Relaxed structures: Ba2SnTiO6

In Ba2SnTiO6, every Ba atom was replaced by Ca, Sr or Pb. Each began in the structure of Ba2SnTiO6, and the atoms and the lattice relaxed within its symmetry.

Sr2SnTiO6 (P4/mmm), held on the lattice of Ba2SnTiO6, relaxed in PBE (VASP):
{"group": "P4/mmm", "cell": {"a": 4.119, "c": 8.197}, "sites": [["O", "2e", 0, 0.5, 0.5], ["O", "2f", 0, 0.5, 0], ["O", "2g", 0, 0, 0.2601], ["Sn", "1a", 0, 0, 0], ["Sr", "2h", 0.5, 0.5, 0.2616], ["Ti", "1b", 0, 0, 0.5]]}
